Relaxed structures: HfZrTi2Se8

The amount of P in HfZrTi2Se8 was varied, by putting it in place of one Se atom (site 5 of 8) in cells of 36 and 12 atoms. In each cell the atoms and the lattice relaxed.

P substituting for Se (site 5 of 8) in HfZrTi2Se8 (P3m1), 4.17% P, relaxed in r2SCAN+D3(BJ) (VASP):
{"group": "P31m", "cell": {"a": 6.349, "c": 23.985}, "sites": [["Hf", "3c", 0, 0.6667, 0.7535], ["P", "1a", 0, 0, 0.3029], ["Se", "1a", 0, 0, 0.0674], ["Se", "1a", 0, 0, 0.5611], ["Se", "1a", 0, 0, 0.8197], ["Se", "2b", "1/3", "2/3", 0.0674], ["Se", "2b", "1/3", "2/3", 0.3072], ["Se", "2b", "1/3", "2/3", 0.5611], ["Se", "2b", "1/3", "2/3", 0.8197], ["Se", "3c", 0, 0.3324, 0.426], ["Se", "3c", 0, 0.3333, 0.6874], ["Se", "3c", 0, 0.3334, 0.9452], ["Se", "3c", 0, 0.336, 0.1862], ["Ti", "3c", 0, 0.6669, 0.0061], ["Ti", "3c", 0, 0.6779, 0.2481], ["Zr", "3c", 0, 0.6665, 0.4936]]}

P substituting for Se (site 5 of 8) in HfZrTi2Se8 (P3m1), 4.17% P, relaxed in rev-vdW-DF2 (VASP):
{"group": "P31m", "cell": {"a": 6.312, "c": 23.941}, "sites": [["Hf", "3c", 0, 0.6667, 0.7533], ["P", "1a", 0, 0, 0.3047], ["Se", "1a", 0, 0, 0.0683], ["Se", "1a", 0, 0, 0.5629], ["Se", "1a", 0, 0, 0.8211], ["Se", "2b", "1/3", "2/3", 0.0682], ["Se", "2b", "1/3", "2/3", 0.3089], ["Se", "2b", "1/3", "2/3", 0.5629], ["Se", "2b", "1/3", "2/3", 0.8211], ["Se", "3c", 0, 0.3322, 0.4249], ["Se", "3c", 0, 0.3333, 0.6856], ["Se", "3c", 0, 0.3334, 0.9433], ["Se", "3c", 0, 0.3366, 0.1852], ["Ti", "3c", 0, 0.6668, 0.0055], ["Ti", "3c", 0, 0.6778, 0.2485], ["Zr", "3c", 0, 0.6664, 0.494]]}

P substituting for Se (site 5 of 8) in HfZrTi2Se8 (P3m1), 12.5% P, relaxed in r2SCAN+D3(BJ) (VASP):
12
Lattice="-1.8316 -3.1724 0 3.6631 0 0 0 0 23.7769" pbc="T T T"
Se 1.832 -1.057 1.278
Se 0 -2.115 4.299
Hf 0 0 5.888
Se 1.832 -1.057 7.475
Se 0 -2.115 10.502
Zr 0 0 12.121
Se 1.832 -1.057 13.75
P 0 -2.115 16.505
Ti 0 0 17.787
Se 1.832 -1.057 19.233
Se 0 -2.115 22.119
Ti 0 0 23.593

P substituting for Se (site 5 of 8) in HfZrTi2Se8 (P3m1), 12.5% P, relaxed in rev-vdW-DF2 (VASP):
12
Lattice="-1.8179 -3.1488 0 3.6359 0 0 0 0 23.7345" pbc="T T T"
Se 1.818 -1.05 1.316
Se 0 -2.099 4.257
Hf 0 0 5.884
Se 1.818 -1.05 7.508
Se 0 -2.099 10.447
Zr 0 0 12.1
Se 1.818 -1.05 13.768
P 0 -2.099 16.415
Ti 0 0 17.743
Se 1.818 -1.05 19.23
Se 0 -2.099 22.05
Ti 0 0 23.558
